Relaxed structures: CdSe

In CdSe, every Cd atom was replaced by Mg, Ni or Cu. Each began in the structure of CdSe, and the atoms and the lattice relaxed within its symmetry.

NiSe (P63mc), unstable to distortion according to a learned potential, relaxed in PBEsol (VASP):
{"group": "P6_3mc", "cell": {"a": 3.55, "c": 6.557}, "sites": [["Ni", "2b", "1/3", "2/3", 0.0154], ["Se", "2b", "1/3", "2/3", 0.365]]}
